Relaxed structures: SnSi2O6

In SnSi2O6, every Si atom was replaced by C or Ge. Each began in the structure of SnSi2O6, and the atoms and the lattice relaxed within its symmetry.

SnGe2O6 (C222), held on the lattice of SnSi2O6, relaxed in PBEsol (VASP):
{"group": "C222", "cell": {"a": 5.217, "b": 9.554, "c": 5.874}, "sites": [["Ge", "4k", 0.25, 0.25, 0.3278], ["O", "4h", 0, 0.2081, 0.5], ["O", "8l", 0.247, 0.0999, 0.1677], ["Sn", "2b", 0, 0.5, 0]]}
